Monoclinic Ga4Al2As3NP2 from first principles

Ga4Al2As3NP2 was derived from Ga2AlAs2Sb (I-4m2; itself made from GaAs by substitution) by replacing Sb by P, then replacing 25% of the As by N in an ordered pattern.

PBE: plane-wave DFT (VASP), gave the structure
PBE0@PBE: hybrid DFT (GPAW), at the PBE geometry
PET-OMAD-S: machine-learned potential, relaxed for itself

Computing times, on virtual CPUs of a shared server
Method | k-points | One run
PBE (VASP) | 5×5×5 | not given
PBE0@PBE (GPAW) | 3×3×3 | 2.7 min on 4 CPUs
PET-OMAD-S | n/a | under 1 s on 1 CPU
One run is the wall time to compute the 12-atom cell from scratch, at fixed geometry with those k-points, plus any analysis of its bands, orbitals and charges, which differs between methods.

The formation energy's elemental references include orthorhombic P.

The crystal is monoclinic (C2). Its primitive cell in extended XYZ format, in Å:
12
Lattice="-3.8648 -3.8613 0 3.8604 -3.8569 0 -1.9324 -1.9306 8.0925" pbc="T T T"
Al -1.955 -9.326 7.87
Al -1.916 -6.113 7.87
Ga -2.011 -5.722 2.754
Ga -1.856 -1.999 2.754
Ga -0.214 -7.696 5.525
Ga 0.208 -3.881 5.525
N -1.936 -7.719 6.751
As -1.933 -3.86 6.795
As 1.929 -3.858 1.308
As -1.933 -3.86 1.207
P -0.003 -5.789 4.088
P -3.866 -5.791 4.198

Property | Method and value
Band gap (eV) | PBE gives 0.48, PBE0@PBE gives 1.78
Formation energy (eV/atom) | PBE gives −0.391, PET-OMAD-S gives −0.393
Volume per atom (Å³) | PBE gives 20.10, PET-OMAD-S gives 19.39
Bulk modulus (GPa) | PET-OMAD-S gives 82
Harmonic-mean electron mass (m_e) | PBE gives 0.072

In PBE the gap is direct in this ordered cell; the valence edge is mainly As p and P p.

At 0 K, PET-OMAD-S finds no imaginary vibration in a supercell of 48 atoms. Its PBE energy of mixing from Ga2AlAs2P and Ga2AlN2P in the I-4m2 structure is +54 meV/atom.